Relaxed structures: Ca2Zn7Ga

The amount of Au in Ca2Zn7Ga was varied, by putting it in place of one Zn atom (site 2 of 5) in cells of 20 and 10 atoms. In each cell the atoms and the lattice relaxed.

Ca2Zn7Ga (P-4m2), relaxed in LDA (Quantum ESPRESSO) (doubtful: the k-mesh, or the interpolation on it, may be too coarse):
{"group": "P-4m2", "cell": {"a": 4.1, "c": 10.278}, "sites": [["Ca", "2g", 0, 0.5, 0.2489], ["Ga", "1d", 0, 0, 0.5], ["Zn", "1a", 0, 0, 0], ["Zn", "1b", 0.5, 0.5, 0], ["Zn", "1c", 0.5, 0.5, 0.5], ["Zn", "2g", 0, 0.5, 0.6368], ["Zn", "2g", 0, 0.5, 0.8686]]}

Ca2Zn7Ga (P-4m2), relaxed in r2SCAN+SOC (our DFT code) (doubtful: the k-mesh, or the interpolation on it, may be too coarse):
{"group": "P-4m2", "cell": {"a": 4.217, "c": 10.455}, "sites": [["Ca", "2g", 0, 0.5, 0.2492], ["Ga", "1d", 0, 0, 0.5], ["Zn", "1a", 0, 0, 0], ["Zn", "1b", 0.5, 0.5, 0], ["Zn", "1c", 0.5, 0.5, 0.5], ["Zn", "2g", 0, 0.5, 0.6357], ["Zn", "2g", 0, 0.5, 0.8699]]}

Ca2Zn7Ga (P-4m2), relaxed in HSE06 (our DFT code) (doubtful: the k-mesh, or the interpolation on it, may be too coarse):
{"group": "P-4m2", "cell": {"a": 4.275, "c": 10.677}, "sites": [["Ca", "2g", 0, 0.5, 0.2494], ["Ga", "1d", 0, 0, 0.5], ["Zn", "1a", 0, 0, 0], ["Zn", "1b", 0.5, 0.5, 0], ["Zn", "1c", 0.5, 0.5, 0.5], ["Zn", "2g", 0, 0.5, 0.6363], ["Zn", "2g", 0, 0.5, 0.8691]]}

Au substituting for Zn (site 2 of 5) in Ca2Zn7Ga (P-4m2), 7.14% Au, relaxed in r2SCAN (our DFT code) (doubtful: differences from other cells or methods may come from unequal k-meshes, smearings or other settings):
{"group": "I-42m", "cell": {"a": 5.911, "c": 21.431}, "sites": [["Au", "2a", 0, 0, 0], ["Ca", "8i", 0.2491, 0.2491, 0.8737], ["Ga", "4d", 0, 0.5, 0.25], ["Zn", "2b", 0, 0, 0.5], ["Zn", "4c", 0, 0.5, 0], ["Zn", "4e", 0, 0, 0.2498], ["Zn", "8i", 0.2451, 0.2451, 0.5684], ["Zn", "8i", 0.2498, 0.2498, 0.6829]]}

Au substituting for Zn (site 2 of 5) in Ca2Zn7Ga (P-4m2), 7.14% Au, relaxed in PBEsol (our DFT code) (doubtful: differences from other cells or methods may come from unequal k-meshes, smearings or other settings):
{"group": "I-42m", "cell": {"a": 5.824, "c": 21.591}, "sites": [["Au", "2a", 0, 0, 0], ["Ca", "8i", 0.2489, 0.2489, 0.8741], ["Ga", "4d", 0, 0.5, 0.25], ["Zn", "2b", 0, 0, 0.5], ["Zn", "4c", 0, 0.5, 0], ["Zn", "4e", 0, 0, 0.2496], ["Zn", "8i", 0.2451, 0.2451, 0.5692], ["Zn", "8i", 0.2494, 0.2494, 0.6819]]}

Au substituting for Zn (site 2 of 5) in Ca2Zn7Ga (P-4m2), 7.14% Au, relaxed in r2SCAN+SOC (our DFT code) (doubtful: differences from other cells or methods may come from unequal k-meshes, smearings or other settings):
{"group": "I-42m", "cell": {"a": 5.911, "c": 21.41}, "sites": [["Au", "2a", 0, 0, 0], ["Ca", "8i", 0.2491, 0.2491, 0.874], ["Ga", "4d", 0, 0.5, 0.25], ["Zn", "2b", 0, 0, 0.5], ["Zn", "4c", 0, 0.5, 0], ["Zn", "4e", 0, 0, 0.2497], ["Zn", "8i", 0.2457, 0.2457, 0.5681], ["Zn", "8i", 0.2496, 0.2496, 0.6827]]}

Au substituting for Zn (site 2 of 5) in Ca2Zn7Ga (P-4m2), 7.14% Au, relaxed in HSE06 (our DFT code) (doubtful: differences from other cells or methods may come from unequal k-meshes, smearings or other settings):
{"group": "I-42m", "cell": {"a": 5.977, "c": 21.921}, "sites": [["Au", "2a", 0, 0, 0], ["Ca", "8i", 0.2496, 0.2496, 0.8733], ["Ga", "4d", 0, 0.5, 0.25], ["Zn", "2b", 0, 0, 0.5], ["Zn", "4c", 0, 0.5, 0], ["Zn", "4e", 0, 0, 0.2498], ["Zn", "8i", 0.2477, 0.2477, 0.569], ["Zn", "8i", 0.2498, 0.2498, 0.6826]]}

Au substituting for Zn (site 2 of 5) in Ca2Zn7Ga (P-4m2), 7.14% Au, relaxed in LDA (SIESTA) (doubtful: differences from other cells or methods may come from unequal k-meshes, smearings or other settings):
{"group": "I-42m", "cell": {"a": 5.631, "c": 21.482}, "sites": [["Au", "2a", 0, 0, 0], ["Ca", "8i", 0.2483, 0.2483, 0.8751], ["Ga", "4d", 0, 0.5, 0.25], ["Zn", "2b", 0, 0, 0.5], ["Zn", "4c", 0, 0.5, 0], ["Zn", "4e", 0, 0, 0.2497], ["Zn", "8i", 0.242, 0.242, 0.5703], ["Zn", "8i", 0.2495, 0.2495, 0.681]]}

Au substituting for Zn (site 2 of 5) in Ca2Zn7Ga (P-4m2), 14.3% Au, relaxed in r2SCAN (our DFT code) (doubtful: the k-mesh, or the interpolation on it, may be too coarse):
10
Lattice="4.1914 0 0 0 4.1914 0 0 0 10.744" pbc="T T T"
Zn 0 0 0
Au 2.096 2.096 0
Zn 2.096 0 1.492
Ca 0 2.096 2.707
Zn 2.096 0 3.935
Ga 0 0 5.372
Zn 2.096 2.096 5.372
Zn 0 2.096 6.809
Ca 2.096 0 8.037
Zn 0 2.096 9.252

Au substituting for Zn (site 2 of 5) in Ca2Zn7Ga (P-4m2), 14.3% Au, relaxed in PBEsol (our DFT code) (doubtful: the k-mesh, or the interpolation on it, may be too coarse):
10
Lattice="4.1501 0 0 0 4.1501 0 0 0 10.7268" pbc="T T T"
Zn 0 0 0
Au 2.075 2.075 0
Zn 2.075 0 1.503
Ca 0 2.075 2.705
Zn 2.075 0 3.923
Ga 0 0 5.363
Zn 2.075 2.075 5.363
Zn 0 2.075 6.804
Ca 2.075 0 8.022
Zn 0 2.075 9.223

Au substituting for Zn (site 2 of 5) in Ca2Zn7Ga (P-4m2), 14.3% Au, relaxed in LDA (Quantum ESPRESSO) (doubtful: the k-mesh, or the interpolation on it, may be too coarse):
10
Lattice="4.0735 0 0 0 4.0735 0 0 0 10.5884" pbc="T T T"
Zn 0 0 0
Au 2.037 2.037 0
Zn 2.037 0 1.498
Ca 0 2.037 2.678
Zn 2.037 0 3.874
Ga 0 0 5.294
Zn 2.037 2.037 5.294
Zn 0 2.037 6.714
Ca 2.037 0 7.911
Zn 0 2.037 9.091

Au substituting for Zn (site 2 of 5) in Ca2Zn7Ga (P-4m2), 14.3% Au, relaxed in r2SCAN+SOC (our DFT code) (doubtful: the k-mesh, or the interpolation on it, may be too coarse):
10
Lattice="4.1966 0 0 0 4.1966 0 0 0 10.6989" pbc="T T T"
Zn 0 0 0
Au 2.098 2.098 0
Zn 2.098 0 1.473
Ca 0 2.098 2.685
Zn 2.098 0 3.915
Ga 0 0 5.349
Zn 2.098 2.098 5.349
Zn 0 2.098 6.783
Ca 2.098 0 8.014
Zn 0 2.098 9.226

Au substituting for Zn (site 2 of 5) in Ca2Zn7Ga (P-4m2), 14.3% Au, relaxed in HSE06 (our DFT code) (doubtful: the k-mesh, or the interpolation on it, may be too coarse):
10
Lattice="4.2507 0 0 0 4.2507 0 0 0 10.8953" pbc="T T T"
Zn 0 0 0
Au 2.125 2.125 0
Zn 2.125 0 1.5
Ca 0 2.125 2.736
Zn 2.125 0 3.978
Ga 0 0 5.448
Zn 2.125 2.125 5.448
Zn 0 2.125 6.917
Ca 2.125 0 8.159
Zn 0 2.125 9.396
